Relaxed structures: TaNO

Films of TaNO with (001) faces were cut to different thicknesses. Each has the bulk's composition, and bare surfaces. The in-plane lattice was held at the bulk's, and all atoms relaxed.

The (001) surface of TaNO (P21/c), 5.1 Å film, relaxed in PBE (VASP):
12
Lattice="5.0107 0 0 0 5.0662 0 0 0 17.9348" pbc="T T F"
N 3.002 4.159 6.696
O 0.543 1.657 6.78
Ta 1.782 0.392 7.545
Ta 4.17 2.98 7.64
N 3.159 1.467 8.373
O 0.693 4.047 8.362
O 1.076 1.019 9.572
N 3.62 3.599 9.562
Ta 2.609 2.086 10.295
Ta 4.997 4.674 10.39
N 3.777 0.907 11.239
O 1.226 3.409 11.155
